Relaxed structures: HfTiO4

In HfTiO4, one Ti atom in 4 was replaced by Sc or Sb. All runs used one cell of 24 atoms, in which the atoms and the lattice relaxed.

Sc substituting for Ti in HfTiO4 (Pmn21), 1 in 4, spin-polarized, relaxed in PBEsol (Quantum ESPRESSO):
24
Lattice="-6.3226 3.925 -0.0014 6.3226 3.925 0.0014 -0.0022 3.925 -9.2439" pbc="T T T"
O -3.151 8.764 -8.48
O 3.172 8.898 -8.479
Ti -3.154 6.869 -8.017
Sc 3.169 6.869 -7.948
O -4.621 6.869 -6.981
O -1.673 6.869 -7
O 1.53 6.869 -6.901
O 4.821 6.869 -6.921
Hf 0.086 2.944 -5.862
Hf -0.072 6.869 -5.863
O 0.002 4.906 -5.303
O 0.002 8.832 -5.303
O 0.035 2.944 -3.748
O -0.05 6.869 -3.748
Ti -0.009 4.906 -3.333
Ti -0.009 8.831 -3.333
O -4.83 4.884 -2.363
O -1.518 4.883 -2.371
O 1.492 4.928 -2.362
O 4.804 4.93 -2.369
Hf -3.17 4.912 -1.304
Hf 3.152 4.901 -1.303
O -3.181 2.944 -0.808
O 3.145 2.944 -0.825

Sb substituting for Ti in HfTiO4 (Pmn21), 1 in 4, spin-polarized, relaxed in PBEsol (Quantum ESPRESSO):
24
Lattice="-6.0871 3.8864 0.146 6.0871 3.8864 -0.146 0.2222 3.8864 -9.5367" pbc="T T T"
O 2.983 8.815 -8.867
O -3.104 8.674 -8.721
Sb 2.971 6.801 -8.286
Ti -2.934 6.801 -8.164
O 4.725 6.801 -7.506
O -1.387 6.801 -7.306
O -4.306 6.801 -6.964
O 1.901 6.801 -6.615
Hf 0.116 2.915 -6.086
Hf 0.077 6.801 -5.962
O -0.109 4.84 -5.48
O -0.109 8.762 -5.48
O 0.216 2.915 -3.974
O 0.072 6.801 -3.912
Ti 0.087 4.83 -3.499
Ti 0.087 8.772 -3.499
O 4.755 4.937 -2.582
O 1.603 4.878 -2.526
O -4.485 4.838 -2.38
O -1.332 4.779 -2.436
Hf 3.177 4.878 -1.414
Hf -2.91 4.838 -1.268
O 3.363 2.915 -0.863
O -2.791 2.915 -0.649
